Computed properties of TiPdNi2Si8 (Cmmm)

TiPdNi2Si8 was built from TiCoNi2Si8 (Cmmm; itself made from NiSi2 by substitution) by replacing Co by Pt, then replacing Pt by Pd.

PBEsol: plane-wave DFT (VASP), gave the structure
PET-OMat-S: machine-learned potential, relaxed for itself

Computing times, on virtual CPUs of a shared server
Method | k-points | One run
PBEsol (VASP) | 5×5×9 | 2.4 min on 2 CPUs
r2SCAN (VASP) | 5×5×9 | 6.2 min on 4 CPUs
PET-OMat-S | n/a | under 1 s on 1 CPU
One run is the wall time to compute the 12-atom cell from scratch, at fixed geometry with those k-points, plus any analysis of its bands, orbitals and charges, which differs between methods.

A machine-learned potential finds that this structure, once disturbed, distorts and gains at least 10 meV per atom. The density of states is a broadened average over interpolated bands, and can be 20% or more from the value at the Fermi level itself. The properties listed below are for a state with no moment on Ni.

The crystal is orthorhombic (Cmmm). Its primitive cell in fractional coordinates:
a, b, c = 7.495, 7.495, 3.653 Å; α, β, γ = 90°, 90°, 121.96°
Si 0.8601 0.1399 0.5
Si 0.6375 0.3625 0.5
Si 0.8875 0.6085 0
Si 0.6085 0.8875 0
Si 0.3915 0.1125 0
Si 0.1125 0.3915 0
Si 0.3625 0.6375 0.5
Si 0.1399 0.8601 0.5
Ti 0.5 0.5 0
Pd 0 0 0
Ni 0 0.5 0.5
Ni 0.5 0 0.5

Method | Formation energy (eV/atom) | Volume per atom (Å³) | Bulk modulus (GPa) | Density of states within 0.4 eV of E_F (states/eV per atom)
PBEsol | −0.334 | 14.51 | n/a | 0.43
PET-OMat-S | −0.259 | 14.85 | 125 | n/a

It has no band gap in PBEsol.

At 0 K, PET-OMat-S finds it unstable, with imaginary vibration at the zone centre (down to 82i cm⁻¹).